Relaxed structures: RbKCd2As2

One point defect at a time was put into RbKCd2As2: K vacancy; Rb-on-K antisite; Cd interstitial. The perfect cell has 24 atoms. Its lattice was held, and the atoms relaxed.

A neutral K vacancy in RbKCd2As2 (P4mm), 24-atom cell, relaxed in r2SCAN (VASP):
{"group": "I4mm", "cell": {"a": 9.208, "c": 16.25}, "sites": [["As", "2a", 0, 0, 0.325], ["As", "2a", 0, 0, 0.8301], ["As", "4b", 0, 0.5, 0.3293], ["As", "8c", 0.2491, 0.2491, 0.0259], ["Cd", "8d", 0, 0.2444, 0.4287], ["Cd", "8d", 0, 0.2494, 0.9275], ["K", "2a", 0, 0, 0.0975], ["K", "4b", 0, 0.5, 0.0962], ["Rb", "8c", 0.2419, 0.2419, 0.7449]]}

A neutral K vacancy in RbKCd2As2 (P4mm), 24-atom cell, relaxed in PBEsol (GPAW):
{"group": "I4mm", "cell": {"a": 9.073, "c": 16.172}, "sites": [["As", "2a", 0, 0, 0.3247], ["As", "2a", 0, 0, 0.8291], ["As", "4b", 0, 0.5, 0.3289], ["As", "8c", 0.2495, 0.2495, 0.0265], ["Cd", "8d", 0, 0.2448, 0.4285], ["Cd", "8d", 0, 0.249, 0.9276], ["K", "2a", 0, 0, 0.0965], ["K", "4b", 0, 0.5, 0.095], ["Rb", "8c", 0.2425, 0.2425, 0.7458]]}

A neutral Rb-on-K antisite in RbKCd2As2 (P4mm), 24-atom cell, relaxed in r2SCAN (VASP):
{"group": "I4mm", "cell": {"a": 9.208, "c": 16.25}, "sites": [["As", "2a", 0, 0, 0.3276], ["As", "2a", 0, 0, 0.8273], ["As", "4b", 0, 0.5, 0.3271], ["As", "8c", 0.249, 0.249, 0.0262], ["Cd", "8d", 0, 0.2495, 0.9259], ["Cd", "8d", 0, 0.2502, 0.4265], ["K", "2a", 0, 0, 0.0956], ["K", "4b", 0, 0.5, 0.0955], ["Rb", "2a", 0, 0, 0.6035], ["Rb", "8c", 0.249, 0.249, 0.2485]]}

A neutral Rb-on-K antisite in RbKCd2As2 (P4mm), 24-atom cell, relaxed in PBEsol (GPAW):
{"group": "I4mm", "cell": {"a": 9.073, "c": 16.172}, "sites": [["As", "2a", 0, 0, 0.3273], ["As", "2a", 0, 0, 0.8265], ["As", "4b", 0, 0.5, 0.3268], ["As", "8c", 0.2491, 0.2491, 0.0266], ["Cd", "8d", 0, 0.2494, 0.9259], ["Cd", "8d", 0, 0.2502, 0.4266], ["K", "2a", 0, 0, 0.0947], ["K", "4b", 0, 0.5, 0.0945], ["Rb", "2a", 0, 0, 0.6027], ["Rb", "8c", 0.2489, 0.2489, 0.2492]]}

A neutral Cd interstitial in RbKCd2As2 (P4mm), 24-atom cell, relaxed in r2SCAN (VASP):
25
Lattice="0 -9.2081 0 -9.2081 0 0 4.604 -4.604 -8.1249" pbc="T T T"
Rb -4.533 -4.604 -8.118
Rb -0.071 -4.604 -8.118
Cd 2.302 -9.208 -6.499
K 2.302 -11.986 -5.577
K -2.302 -11.532 -5.62
K -2.302 -6.884 -5.62
K 2.302 -6.43 -5.577
As -4.553 -9.208 -4.595
As -0.051 -9.208 -4.595
As -4.523 -4.604 -4.41
As -0.081 -4.604 -4.41
Cd -6.906 -9.208 -3.055
Cd -4.538 -6.973 -2.882
Cd -0.066 -6.973 -2.882
Cd -6.906 -4.604 -2.857
Cd -4.538 -2.236 -2.882
Cd -0.066 -2.236 -2.882
Cd -2.302 -9.208 -2.83
Cd -2.302 -4.604 -2.699
As -6.906 -6.975 -1.385
As -6.906 -2.233 -1.385
As -2.302 -6.93 -1.168
As -2.302 -2.278 -1.168
Rb -8.934 -4.604 -0.13
Rb -4.879 -4.604 -0.13

A neutral Cd interstitial in RbKCd2As2 (P4mm), 24-atom cell, relaxed in PBEsol (GPAW):
25
Lattice="0 -9.0732 0 -9.0732 0 0 4.5366 -4.5366 -8.0859" pbc="T T T"
Rb -4.473 -4.537 -8.078
Rb -0.064 -4.537 -8.078
Cd 2.268 -9.073 -6.574
K -2.268 -11.372 -5.579
K -2.268 -6.775 -5.579
K 2.268 -11.774 -5.491
K 2.268 -6.372 -5.491
As -4.497 -9.073 -4.608
As -0.04 -9.073 -4.608
As -4.45 -4.537 -4.382
As -0.087 -4.537 -4.382
Cd -6.805 -9.073 -3.063
Cd -4.461 -6.88 -2.865
Cd -0.076 -6.88 -2.865
Cd -4.461 -2.193 -2.865
Cd -0.076 -2.193 -2.865
Cd -2.268 -9.073 -2.822
Cd -6.805 -4.537 -2.85
Cd -2.268 -4.537 -2.671
As -6.805 -6.885 -1.386
As -6.805 -2.188 -1.386
As -2.268 -6.82 -1.129
As -2.268 -2.253 -1.129
Rb -8.764 -4.537 -0.146
Rb -4.846 -4.537 -0.146
